Crystal record: Sc2CuGa2 (C2/m)

The starting structure is a calculated one from the Alexandria database (agm003391236).

How was it computed?
r2SCAN: meta-GGA DFT (our DFT code), gave the structure
HSE06: hybrid DFT (our DFT code), at the r2SCAN geometry
PBEsol: plane-wave DFT (our DFT code), relaxed for itself
PET-OMat-S: machine-learned potential, relaxed for itself

Computing times, on virtual CPUs of a shared AMD EPYC server
Method | k-points | One run
r2SCAN (our DFT code) | 8×8×4 | 1.7 min on 1 CPU
r2SCAN (GPAW) | 8×8×4 | not given
PBEsol (our DFT code) | 8×8×4 | 72 s on 1 CPU
HSE06 (our DFT code) | 8×8×4 | 2.6 min on 8 CPUs
HISS (our DFT code) | 8×8×4 | 1.9 min on 8 CPUs
PET-OMat-S | n/a | under 1 s on 1 CPU
One run is the wall time to compute the 10-atom cell from scratch, at fixed geometry with those k-points, plus any analysis of its bands, orbitals and charges, which differs between methods.

HSE06 tends to make a metal's bands too wide and its moments too large, so a GGA is often nearer to measurement. The density of states is a broadened average over interpolated bands, and can be 20% or more from the value at the Fermi level itself.

What does the calculation predict?
Formation energy (eV/atom): r2SCAN gives −0.613, PBEsol gives −0.574, PET-OMat-S gives −0.527
Volume per atom (Å³): r2SCAN gives 17.83, PBEsol gives 17.42, PET-OMat-S gives 18.19
Bulk modulus (GPa): PBEsol gives 96, PET-OMat-S gives 84
Density of states at E_F (states/eV per atom): r2SCAN gives 0.52, HSE06 gives 0.37, PBEsol gives 0.66
Shear modulus (GPa): PBEsol gives 53, PET-OMat-S gives 40
Debye temperature from elasticity (K): PBEsol gives 395, PET-OMat-S gives 345

It has no band gap in r2SCAN, and the states at the Fermi level are mainly Sc d. It has none in HSE06 or HISS either.

What is known of its stability?
At 0 K, PBEsol finds no imaginary vibration at the zone centre.

Where are the atoms?
The crystal is monoclinic (C2/m). Its primitive cell in extended XYZ format, in Å:
10
Lattice="4.9674 -2.0636 -0.0145 4.9674 2.0636 -0.0145 -4.4161 0 8.7091" pbc="T T T"
Sc -1.331 0 2.894
Sc 6.85 0 5.786
Sc 1.331 0 0.9
Sc 4.187 0 7.78
Cu -0.14 0 5.697
Cu 5.658 0 2.983
Ga 1.624 0 3.759
Ga 3.895 0 4.922
Ga 4.19 0 1.005
Ga 1.329 0 7.676